Computed properties of ZrAlFe4 (Pmma)

ZrAlFe4 was built from ZrMn2 (Fd-3m) by replacing Mn by Cr, then replacing Cr by Fe, then making a 2 + 2 superlattice of Zr and Al (001) planes.

We optimised the atoms and lattice with plane-wave PBEsol in VASP, keeping the symmetry. For comparison we relaxed it with the machine-learned potential MACE-MPA-0.

Computing times, on virtual CPUs of a shared server
Method | k-points | One run
PBEsol (VASP) | 6×6×5 | 3.5 min on 8 CPUs
MACE-MPA-0 | n/a | under 1 s on 1 CPU
One run is the wall time to compute the 12-atom cell from scratch, at fixed geometry with those k-points, plus any analysis of its bands, orbitals and charges, which differs between methods.

The density of states is a broadened average over interpolated bands, and can be 20% or more from the value at the Fermi level itself. The spins were started parallel, and another order may lie lower.

Property | PBEsol | MACE-MPA-0
Formation energy (eV/atom) | −0.285 | −0.246
Spin moment per atom (μB) | 1.00 | n/a
Volume per atom (Å³) | 12.85 | 13.57
Bulk modulus (GPa) | n/a | 155
Density of states within 0.4 eV of E_F (states/eV per atom) | 0.87 | n/a

It has no band gap in PBEsol, and the states at the Fermi level are mainly Fe d.

At 0 K, MACE-MPA-0 finds no imaginary vibration in a supercell of 48 atoms.

The crystal is orthorhombic (Pmma). Its primitive cell in extended XYZ format, in Å:
12
Lattice="4.8214 0 0 0 4.7329 0 0 0 6.7597" pbc="T T T"
Fe 3.616 0 0.845
Fe 1.205 2.366 4.225
Fe 2.411 3.511 2.492
Fe 0 1.222 5.957
Fe 2.411 1.222 2.492
Fe 0 3.511 5.957
Fe 1.205 0 0.845
Fe 3.616 2.366 4.225
Al 2.411 2.366 0.073
Al 0 2.366 1.616
Zr 0 0 3.313
Zr 2.411 0 5.137